Relaxed structures: SrSi

Films of SrSi with (001) faces were cut to different thicknesses. Each has the bulk's composition, and bare surfaces. The in-plane lattice was held at the bulk's, and all atoms relaxed.

The (001) surface of SrSi (Cmcm), 6.1 Å film, relaxed in PBE (GPAW):
6
Lattice="4.8188 0 0 -2.4094 5.7005 0 0 0 17.0506" pbc="T T F"
Sr 2.409 4.164 6.298
Si 2.409 0.644 6.567
Sr 0 1.637 8.525
Si 0 4.991 8.525
Si 2.409 0.644 10.483
Sr 2.409 4.164 10.753

The (001) surface of SrSi (Cmcm), 8.1 Å film, relaxed in PBE (GPAW):
8
Lattice="4.8188 0 0 -2.4094 5.7005 0 0 0 19.0759" pbc="T T F"
Sr 2.409 4.225 6.234
Si 2.409 0.727 6.503
Sr 0 1.671 8.481
Si 0 5.076 8.476
Si 2.409 0.625 10.6
Sr 2.409 4.029 10.595
Si 0 4.973 12.573
Sr 0 1.476 12.842

The (001) surface of SrSi (Cmcm), 10.1 Å film, relaxed in PBE (GPAW):
10
Lattice="4.8188 0 0 -2.4094 5.7005 0 0 0 21.1012" pbc="T T F"
Sr 2.409 4.174 6.21
Si 2.409 0.648 6.493
Sr 0 1.619 8.426
Si 0 5.012 8.484
Si 2.409 0.656 10.551
Sr 2.409 4.083 10.551
Si 0 5.012 12.617
Sr 0 1.619 12.676
Si 2.409 0.648 14.608
Sr 2.409 4.174 14.891

The (001) surface of SrSi (Cmcm), 12.2 Å film, relaxed in PBE (GPAW):
12
Lattice="4.8188 0 0 -2.4094 5.7005 0 0 0 23.1265" pbc="T T F"
Sr 2.409 4.232 6.204
Si 2.409 0.692 6.499
Sr 0 1.657 8.4
Si 0 5.059 8.489
Si 2.409 0.714 10.538
Sr 2.409 4.122 10.519
Sr 0 1.579 12.607
Si 0 4.987 12.588
Si 2.409 0.642 14.638
Sr 2.409 4.043 14.726
Si 0 5.008 16.628
Sr 0 1.469 16.923
